Relaxed structures: Mg4TiSiO8

One point defect at a time was put into Mg4TiSiO8: O vacancy (next to 3 Mg and 1 Ti); Mg vacancy (6-fold site); O interstitial. The perfect cell has 28 atoms. Its lattice was held, and the atoms relaxed.

Mg4TiSiO8 (C2/m), relaxed in SG4 (VASP):
{"group": "C2/m", "cell": {"a": 10.168, "b": 5.853, "c": 5.821, "beta": 124.74}, "sites": [["Mg", "4f", 0.25, 0.25, 0.5], ["Mg", "4i", 0.138, 0, 0.8913], ["O", "4i", 0.2116, 0.5, 0.2196], ["O", "4i", 0.2267, 0.5, 0.7091], ["O", "8j", 0.0006, 0.281, 0.236], ["Si", "2b", 0, 0.5, 0], ["Ti", "2d", 0, 0.5, 0.5]]}

A neutral O vacancy (next to 3 Mg and 1 Ti) in Mg4TiSiO8 (C2/m), 28-atom cell, relaxed in r2SCAN (our DFT code):
27
Lattice="0 5.854 0 -1.7256 -2.927 -4.7826 -8.4583 2.927 4.7279" pbc="T T T"
Si -1.728 0 -4.749
O -2.504 -1.27 -3.675
O -2.504 1.27 -3.675
Mg -1.635 2.927 -2.951
Ti -3.437 0 -2.376
Mg -5.393 2.927 -1.806
O -1.91 0 -1.229
O -4.297 1.284 -1.136
O -4.297 4.571 -1.136
O -6.538 0 -1
O -1.439 2.927 -0.983
Mg -7.61 1.479 -0.072
Mg -7.61 4.375 -0.072
Mg -2.535 1.463 -0.009
Mg -2.535 4.391 -0.009
Si -5.077 5.854 -0.005
O -8.691 2.927 0.911
O -3.617 5.854 0.965
O -5.876 1.268 1.109
O -5.876 4.586 1.109
O -8.293 5.854 1.109
O -3.165 2.927 1.199
Mg -4.98 2.927 1.809
Ti -6.845 5.854 2.329
Mg -8.556 2.927 2.889
O -7.62 4.58 3.594
O -7.62 7.129 3.594

A neutral O vacancy (next to 3 Mg and 1 Ti) in Mg4TiSiO8 (C2/m), 28-atom cell, relaxed in PBEsol (our DFT code):
27
Lattice="0 5.8584 0 -1.7348 -2.9292 -4.7868 -8.4751 2.9292 4.7217" pbc="T T T"
Si -1.736 0 -4.758
O -2.514 -1.271 -3.677
O -2.514 1.271 -3.677
Mg -1.648 2.929 -2.953
Ti -3.445 0 -2.381
Mg -5.418 2.929 -1.802
O -1.918 0 -1.234
O -4.309 1.282 -1.137
O -4.309 4.576 -1.137
O -6.555 0 -1.004
O -1.445 2.929 -0.986
Mg -7.624 1.489 -0.091
Mg -7.624 4.369 -0.091
Mg -2.541 1.464 -0.009
Mg -2.541 4.395 -0.009
Si -5.083 5.858 -0.014
O -8.711 2.929 0.9
O -3.626 5.858 0.969
O -5.893 1.266 1.118
O -5.893 4.592 1.118
O -8.31 5.858 1.105
O -3.166 2.929 1.203
Mg -4.988 2.929 1.805
Ti -6.877 5.858 2.3
Mg -8.576 2.929 2.881
O -7.635 4.585 3.583
O -7.635 7.132 3.583

A neutral O vacancy (next to 3 Mg and 1 Ti) in Mg4TiSiO8 (C2/m), 28-atom cell, relaxed in r2SCAN+D3(BJ)-ATM (our DFT code):
27
Lattice="0 5.8357 0 -1.7209 -2.9178 -4.7715 -8.436 2.9178 4.7172" pbc="T T T"
Si -1.723 0 -4.738
O -2.497 -1.268 -3.667
O -2.497 1.268 -3.667
Mg -1.633 2.918 -2.944
Ti -3.427 0 -2.371
Mg -5.38 2.918 -1.8
O -1.903 0 -1.225
O -4.286 1.283 -1.133
O -4.286 4.553 -1.133
O -6.522 0 -1
O -1.437 2.918 -0.982
Mg -7.589 1.475 -0.072
Mg -7.589 4.36 -0.072
Mg -2.529 1.459 -0.009
Mg -2.529 4.377 -0.009
Si -5.063 5.836 -0.005
O -8.665 2.918 0.912
O -3.606 5.836 0.966
O -5.861 1.267 1.105
O -5.861 4.568 1.105
O -8.273 5.836 1.106
O -3.159 2.918 1.196
Mg -4.97 2.918 1.805
Ti -6.826 5.836 2.325
Mg -8.531 2.918 2.884
O -7.6 4.563 3.588
O -7.6 7.108 3.588

A neutral Mg vacancy (6-fold site) in Mg4TiSiO8 (C2/m), 28-atom cell, spin-polarized, relaxed in r2SCAN (our DFT code):
27
Lattice="0 5.854 0 -1.7256 -2.927 -4.7826 -8.4583 2.927 4.7279" pbc="T T T"
O -2.542 -1.266 -3.678
O -2.533 1.284 -3.682
Mg -1.644 2.956 -2.966
Ti -3.409 0 -2.405
Mg -5.174 2.898 -1.844
O -6.985 3.118 -1.356
O -1.913 0.002 -1.237
O -4.276 1.266 -1.132
O -4.285 4.57 -1.128
O -6.475 -0.087 -1.028
O -1.517 2.94 -0.993
Si -0.041 2.939 -0.055
Mg -2.546 1.464 -0.014
Mg -7.638 4.391 -0.041
Mg -2.546 4.391 -0.014
Si -5.051 5.842 0.027
O -8.801 3.014 0.946
O -5.85 1.204 1.015
O -3.575 5.841 0.966
O -5.861 4.552 1.1
O -3.179 2.925 1.21
O -8.291 5.663 1.274
Mg -5.015 2.884 1.747
Ti -6.775 5.854 2.35
Mg -8.535 2.971 2.953
O -7.69 7.156 3.6
O -7.7 4.65 3.685

A neutral Mg vacancy (6-fold site) in Mg4TiSiO8 (C2/m), 28-atom cell, spin-polarized, relaxed in PBEsol (our DFT code):
27
Lattice="0 5.8584 0 -1.7348 -2.9292 -4.7868 -8.4751 2.9292 4.7217" pbc="T T T"
O -2.552 -1.265 -3.681
O -2.554 1.293 -3.678
Mg -1.654 2.958 -2.969
Ti -3.42 0 -2.41
Mg -5.186 2.9 -1.85
O -7.014 3.074 -1.355
O -1.924 0.002 -1.246
O -4.288 1.265 -1.138
O -4.286 4.565 -1.142
O -6.496 -0.072 -1.007
O -1.507 2.945 -0.992
Mg -2.552 1.465 -0.016
Si -0.026 2.949 -0.036
Mg -7.657 4.394 -0.049
Mg -2.552 4.394 -0.016
Si -5.079 5.838 0.004
O -8.819 3.001 0.91
O -3.598 5.842 0.96
O -5.835 1.211 1.067
O -5.886 4.554 1.106
O -3.181 2.928 1.213
O -8.301 5.714 1.257
Mg -5.008 2.915 1.804
Ti -6.79 5.858 2.345
Mg -8.572 2.943 2.885
O -7.745 4.647 3.622
O -7.694 7.163 3.584

A neutral Mg vacancy (6-fold site) in Mg4TiSiO8 (C2/m), 28-atom cell, spin-polarized, relaxed in r2SCAN+D3(BJ)-ATM (our DFT code):
27
Lattice="0 5.8357 0 -1.7209 -2.9178 -4.7715 -8.436 2.9178 4.7172" pbc="T T T"
O -2.535 -1.264 -3.67
O -2.526 1.281 -3.674
Mg -1.643 2.946 -2.959
Ti -3.4 0 -2.399
Mg -5.157 2.89 -1.84
O -6.964 3.102 -1.349
O -1.905 0.002 -1.234
O -4.265 1.264 -1.128
O -4.273 4.555 -1.125
O -6.463 -0.083 -1.027
O -1.513 2.929 -0.993
Si -0.039 2.928 -0.052
Mg -2.539 1.459 -0.014
Mg -7.618 4.377 -0.041
Mg -2.539 4.377 -0.014
Si -5.04 5.826 0.025
O -8.772 3.001 0.946
O -5.837 1.205 1.015
O -3.566 5.824 0.966
O -5.847 4.538 1.096
O -3.173 2.916 1.207
O -8.271 5.652 1.267
Mg -5.005 2.877 1.745
Ti -6.757 5.836 2.345
Mg -8.51 2.959 2.945
O -7.667 7.133 3.594
O -7.677 4.63 3.675

A neutral O interstitial in Mg4TiSiO8 (C2/m), 28-atom cell, relaxed in r2SCAN (our DFT code):
29
Lattice="0 5.854 0 -1.7256 -2.927 -4.7826 -8.4583 2.927 4.7279" pbc="T T T"
O -2.444 -1.18 -3.675
O -1.937 1.258 -3.483
O -3.19 2.006 -3.234
Mg -1.509 3.161 -2.828
Ti -3.368 0.19 -2.387
Mg -5.133 2.961 -1.875
O -6.962 2.934 -1.28
O -1.899 0.035 -1.175
O -4.274 4.645 -1.179
O -4.327 1.302 -1.051
O -6.551 0.006 -1.018
O -1.401 3.044 -0.871
Si -5.078 0.018 -0.054
Mg -7.582 1.458 -0.088
Si -10.069 2.829 -0.114
Mg -7.604 4.394 -0.042
Mg -2.642 4.435 -0.033
Mg -2.492 1.471 0.077
O -8.614 2.877 0.897
O -3.676 5.892 0.964
O -5.893 1.324 1.092
O -5.865 4.585 1.06
O -3.129 2.948 1.216
O -8.213 5.878 1.169
Mg -4.954 2.953 1.802
Ti -6.696 5.917 2.3
Mg -8.544 2.938 2.885
O -7.634 4.558 3.595
O -7.603 7.121 3.591

A neutral O interstitial in Mg4TiSiO8 (C2/m), 28-atom cell, relaxed in PBEsol (our DFT code):
29
Lattice="0 5.8584 0 -1.7348 -2.9292 -4.7868 -8.4751 2.9292 4.7217" pbc="T T T"
O -2.458 -1.181 -3.68
O -1.943 1.253 -3.484
O -3.199 2.006 -3.24
Mg -1.512 3.173 -2.829
Ti -3.374 0.196 -2.397
Mg -5.15 2.965 -1.876
O -6.987 2.937 -1.291
O -1.909 0.031 -1.183
O -4.287 4.65 -1.185
O -4.336 1.305 -1.057
O -6.569 0.006 -1.025
O -1.409 3.045 -0.875
Si -5.09 0.015 -0.06
Mg -7.603 1.459 -0.096
Mg -7.625 4.397 -0.049
Mg -2.652 4.435 -0.038
Mg -2.497 1.469 0.075
O -8.639 2.881 0.891
O -3.681 5.895 0.965
O -5.907 1.326 1.09
O -5.88 4.588 1.058
O -3.129 2.949 1.22
O -8.229 5.881 1.166
Mg -4.96 2.955 1.798
Ti -6.71 5.923 2.293
Mg -8.565 2.941 2.879
O -7.646 4.56 3.585
O -7.622 7.124 3.582
Si -8.363 5.762 4.659

A neutral O interstitial in Mg4TiSiO8 (C2/m), 28-atom cell, relaxed in SG4 (VASP):
29
Lattice="0 5.8532 0 -1.732 -2.9266 -4.78 -8.4659 2.9266 4.7167" pbc="T T T"
O -2.454 -1.182 -3.674
O -1.928 1.248 -3.481
O -3.193 2.007 -3.234
Mg -1.51 3.169 -2.824
Ti -3.37 0.193 -2.392
Mg -5.144 2.962 -1.872
O -6.978 2.935 -1.286
O -1.905 0.031 -1.178
O -4.282 4.645 -1.182
O -4.332 1.308 -1.053
O -6.564 0.005 -1.025
O -1.411 3.043 -0.873
Si -5.086 0.017 -0.059
Mg -7.595 1.457 -0.096
Si -10.086 2.833 -0.125
Mg -7.616 4.394 -0.05
Mg -2.649 4.433 -0.035
Mg -2.495 1.469 0.075
O -8.625 2.878 0.893
O -3.676 5.891 0.967
O -5.9 1.327 1.086
O -5.873 4.58 1.056
O -3.128 2.947 1.217
O -8.222 5.877 1.162
Mg -4.955 2.952 1.795
Ti -6.703 5.915 2.291
Mg -8.556 2.939 2.877
O -7.639 4.554 3.581
O -7.615 7.121 3.579

A neutral O interstitial in Mg4TiSiO8 (C2/m), 28-atom cell, relaxed in r2SCAN+D3(BJ)-ATM (our DFT code):
29
Lattice="0 5.8357 0 -1.7209 -2.9178 -4.7715 -8.436 2.9178 4.7172" pbc="T T T"
O -2.438 -1.176 -3.666
O -1.931 1.257 -3.475
O -3.183 2.005 -3.227
Mg -1.506 3.153 -2.82
Ti -3.359 0.189 -2.382
Mg -5.115 2.951 -1.871
O -6.94 2.924 -1.277
O -1.891 0.034 -1.172
O -4.262 4.629 -1.177
O -6.535 0.005 -1.018
O -4.315 1.302 -1.047
O -1.4 3.034 -0.87
Si -5.066 0.019 -0.053
Mg -7.562 1.453 -0.087
Si -10.043 2.823 -0.112
Mg -7.584 4.379 -0.043
Mg -2.636 4.421 -0.033
Mg -2.486 1.467 0.077
O -8.588 2.868 0.897
O -3.666 5.873 0.964
O -5.877 1.32 1.088
O -5.85 4.567 1.057
O -3.123 2.939 1.213
O -8.193 5.859 1.166
Mg -4.943 2.941 1.797
Ti -6.679 5.894 2.296
Mg -8.519 2.928 2.879
O -7.613 4.542 3.587
O -7.584 7.1 3.584
